Relaxed structures: BaCa2Bi2

In BaCa2Bi2, every Bi atom was replaced by As or Sb. Each began in the structure of BaCa2Bi2, and the atoms and the lattice relaxed within its symmetry.

BaCa2As2 (P-3m1), relaxed in LDA (VASP):
{"group": "P-3m1", "cell": {"a": 4.791, "c": 7.803}, "sites": [["As", "2d", "1/3", "2/3", 0.2549], ["Ba", "1a", 0, 0, 0], ["Ca", "2d", "1/3", "2/3", 0.6378]]}

BaCa2Sb2 (P-3m1), held on the lattice of BaCa2Bi2, relaxed in LDA (VASP):
{"group": "P-3m1", "cell": {"a": 5.168, "c": 8.234}, "sites": [["Ba", "1a", 0, 0, 0], ["Ca", "2d", "1/3", "2/3", 0.6381], ["Sb", "2d", "1/3", "2/3", 0.2508]]}
